Computed properties of K2PdS2 (Cmc21)

The starting structure is a calculated one from the Alexandria database (agm002181746).

Our DFT code relaxed the cell in HSE06, with our DFT code's soft PAW datasets, plane waves to 420 eV, Gaussian smearing of 0.02 eV. That geometry also served for r2SCAN+SOC (our DFT code) and the hybrid HISS+SOC (our DFT code). A copy was also relaxed with r2SCAN (our DFT code).

Computing times, on virtual CPUs of a shared AMD EPYC server
Method | k-points | One run
HSE06 (our DFT code) | 7×7×2 | 66 s on 4 CPUs
r2SCAN (our DFT code) | 7×7×2 | 1.8 min on 1 CPU
r2SCAN+SOC (our DFT code) | 7×7×2 | 2.4 min on 2 CPUs
TASK (VASP) | 7×7×2 | not given
HISS+SOC (our DFT code) | 4×4×1 | 3.8 min on 2 CPUs
PBEsol+DMFT (w2dynamics) | 10×10×4 | not given
One run is the wall time to compute the 10-atom cell from scratch, at fixed geometry with those k-points, plus any analysis of its bands, orbitals and charges, which differs between methods. DMFT's k-points and times are for primitive cells, which can have fewer atoms, and one run covers its bands and all the iterations of its loop.

The formation energy's elemental references include the S8 molecule. HISS is a doubly range-separated hybrid on PBE, with exact exchange only at middle range.

Band gap (eV): HSE06 gives 2.30, r2SCAN gives 1.36, r2SCAN+SOC gives 1.36, HISS+SOC gives 2.86
Formation energy (eV/atom): HSE06 gives −1.041, r2SCAN gives −1.078
Volume per atom (Å³): HSE06 gives 25.09, r2SCAN gives 24.91
Harmonic-mean electron mass (m_e): r2SCAN gives 0.798, r2SCAN+SOC gives 0.787

In HSE06 the gap is indirect. Dynamical mean-field theory (PBEsol+DMFT in w2dynamics; U = 5.1 eV and J = 0.7 eV on Pd d; a static U of 3 eV on S p) describes the paramagnet at 600 K. Such results depend on U and J, and a gap is typically 0.6 eV off. The paramagnet is an insulator, whose states are 39% Pd d just below the gap and 33% just above. It has a gap of about 1.2 eV and no large unscreened d moment.

At 0 K, PBEsol in our DFT code finds no imaginary vibration at the zone centre.

The crystal is orthorhombic (Cmc21). Its primitive cell in JSON:
{"lattice_angstrom": [[1.8104, -5.8107, 0.0], [1.8104, 5.8107, 0.0], [0.0, 0.0, 11.9251]], "species": ["S", "S", "S", "S", "K", "K", "K", "K", "Pd", "Pd"], "fractional": [[0.9484, 0.0516, 0.2638], [0.0516, 0.9484, 0.7638], [0.7965, 0.2035, 0.4744], [0.2035, 0.7965, 0.9744], [0.923, 0.077, 0.0012], [0.077, 0.923, 0.5012], [0.6712, 0.3288, 0.2057], [0.3288, 0.6712, 0.7057], [0.6283, 0.3717, 0.8685], [0.3717, 0.6283, 0.3685]]}